Relaxed structures: AgInGa5

In AgInGa5, every Ga atom was replaced by Al, Sn or Pb. Each began in the structure of AgInGa5, and the atoms and the lattice relaxed within its symmetry.

AgInAl5 (P4/mmm), relaxed in PBEsol:
{"group": "P4/mmm", "cell": {"a": 4.007, "c": 8.3}, "sites": [["Ag", "1a", 0, 0, 0], ["Al", "1c", 0.5, 0.5, 0], ["Al", "4i", 0, 0.5, 0.2436], ["In", "1d", 0.5, 0.5, 0.5]]}

AgInAl5 (P4/mmm), relaxed in HSE06:
{"group": "P4/mmm", "cell": {"a": 4.019, "c": 8.419}, "sites": [["Ag", "1a", 0, 0, 0], ["Al", "1c", 0.5, 0.5, 0], ["Al", "4i", 0, 0.5, 0.2435], ["In", "1d", 0.5, 0.5, 0.5]]}

AgInSn5 (P4/mmm), unstable to distortion according to a learned potential, relaxed in PBEsol:
{"group": "P4/mmm", "cell": {"a": 4.557, "c": 8.91}, "sites": [["Ag", "1a", 0, 0, 0], ["In", "1d", 0.5, 0.5, 0.5], ["Sn", "1c", 0.5, 0.5, 0], ["Sn", "4i", 0, 0.5, 0.2551]]}

AgInSn5 (P4/mmm), unstable to distortion according to a learned potential, relaxed in HSE06:
{"group": "P4/mmm", "cell": {"a": 4.577, "c": 9.143}, "sites": [["Ag", "1a", 0, 0, 0], ["In", "1d", 0.5, 0.5, 0.5], ["Sn", "1c", 0.5, 0.5, 0], ["Sn", "4i", 0, 0.5, 0.2562]]}

AgInPb5 (P4/mmm), unstable to distortion according to a learned potential, relaxed in PBEsol:
{"group": "P4/mmm", "cell": {"a": 4.812, "c": 8.775}, "sites": [["Ag", "1a", 0, 0, 0], ["In", "1d", 0.5, 0.5, 0.5], ["Pb", "1c", 0.5, 0.5, 0], ["Pb", "4i", 0, 0.5, 0.2588]]}

AgInPb5 (P4/mmm), unstable to distortion according to a learned potential, relaxed in HSE06:
{"group": "P4/mmm", "cell": {"a": 4.846, "c": 8.909}, "sites": [["Ag", "1a", 0, 0, 0], ["In", "1d", 0.5, 0.5, 0.5], ["Pb", "1c", 0.5, 0.5, 0], ["Pb", "4i", 0, 0.5, 0.2614]]}

AgInAl5 (P4/mmm), held on the lattice of AgInGa5, relaxed in r2SCAN:
{"group": "P4/mmm", "cell": {"a": 4.082, "c": 8.306}, "sites": [["Ag", "1a", 0, 0, 0], ["Al", "1c", 0.5, 0.5, 0], ["Al", "4i", 0, 0.5, 0.2408], ["In", "1d", 0.5, 0.5, 0.5]]}

AgInAl5 (P4/mmm), held on the lattice of AgInGa5, relaxed in PBEsol:
{"group": "P4/mmm", "cell": {"a": 4.048, "c": 8.356}, "sites": [["Ag", "1a", 0, 0, 0], ["Al", "1c", 0.5, 0.5, 0], ["Al", "4i", 0, 0.5, 0.2422], ["In", "1d", 0.5, 0.5, 0.5]]}

AgInAl5 (P4/mmm), held on the lattice of AgInGa5, relaxed in HSE06:
{"group": "P4/mmm", "cell": {"a": 4.024, "c": 8.807}, "sites": [["Ag", "1a", 0, 0, 0], ["Al", "1c", 0.5, 0.5, 0], ["Al", "4i", 0, 0.5, 0.2404], ["In", "1d", 0.5, 0.5, 0.5]]}
